Relaxed structures: Cr3S4

Hydrostatic pressure was applied to Cr3S4. The atoms and the lattice relaxed at each pressure.

Cr3S4 (R-3), relaxed in mBEEF (VASP):
{"group": "R-3", "cell": {"a": 8.759, "c": 10.222}, "sites": [["Cr", "18f", 0.0126, 0.1704, 0.3912], ["S", "6c", 0, 0, 0.2229], ["S", "18f", 0.023, 0.3089, 0.583]]}

Cr3S4 (R-3), at 2 GPa, relaxed in r2SCAN (VASP):
{"group": "R-3", "cell": {"a": 8.698, "c": 10.083}, "sites": [["Cr", "18f", 0.0145, 0.1739, 0.3895], ["S", "6c", 0, 0, 0.2177], ["S", "18f", 0.02, 0.381, 0.2501]]}

Cr3S4 (R-3), at 2 GPa, relaxed in PBEsol (VASP):
{"group": "R-3", "cell": {"a": 8.57, "c": 9.977}, "sites": [["Cr", "18f", 0.0168, 0.1774, 0.3894], ["S", "6c", 0, 0, 0.2173], ["S", "18f", 0.0164, 0.3814, 0.2501]]}

Cr3S4 (R-3), at 2 GPa, relaxed in mBEEF (VASP):
{"group": "R-3", "cell": {"a": 8.688, "c": 10.126}, "sites": [["Cr", "18f", 0.0134, 0.1716, 0.3905], ["S", "6c", 0, 0, 0.2203], ["S", "18f", 0.022, 0.3805, 0.2496]]}

Cr3S4 (R-3), at 4 GPa, relaxed in r2SCAN (VASP):
{"group": "R-3", "cell": {"a": 8.64, "c": 10.005}, "sites": [["Cr", "18f", 0.0151, 0.1744, 0.389], ["S", "6c", 0, 0, 0.2154], ["S", "18f", 0.0179, 0.3807, 0.2499]]}

Cr3S4 (R-3), at 4 GPa, relaxed in PBEsol (VASP):
{"group": "R-3", "cell": {"a": 8.513, "c": 9.903}, "sites": [["Cr", "18f", 0.0173, 0.1778, 0.3889], ["S", "6c", 0, 0, 0.2148], ["S", "18f", 0.0142, 0.381, 0.2498]]}

Cr3S4 (R-3), at 4 GPa, relaxed in mBEEF (VASP):
{"group": "R-3", "cell": {"a": 8.626, "c": 10.041}, "sites": [["Cr", "18f", 0.0142, 0.1724, 0.39], ["S", "6c", 0, 0, 0.218], ["S", "18f", 0.0198, 0.3802, 0.2495]]}

Cr3S4 (R-3), at 8 GPa, relaxed in r2SCAN (VASP):
{"group": "R-3", "cell": {"a": 8.539, "c": 9.866}, "sites": [["Cr", "18f", 0.0162, 0.1752, 0.3882], ["S", "6c", 0, 0, 0.2111], ["S", "18f", 0.0143, 0.3801, 0.2494]]}

Cr3S4 (R-3), at 8 GPa, relaxed in PBEsol (VASP):
{"group": "R-3", "cell": {"a": 8.416, "c": 9.762}, "sites": [["Cr", "18f", 0.0183, 0.1783, 0.388], ["S", "6c", 0, 0, 0.2102], ["S", "18f", 0.0104, 0.3806, 0.2492]]}

Cr3S4 (R-3), at 8 GPa, relaxed in mBEEF (VASP):
{"group": "R-3", "cell": {"a": 8.518, "c": 9.896}, "sites": [["Cr", "18f", 0.0153, 0.1736, 0.3891], ["S", "6c", 0, 0, 0.2139], ["S", "18f", 0.0159, 0.3797, 0.2491]]}
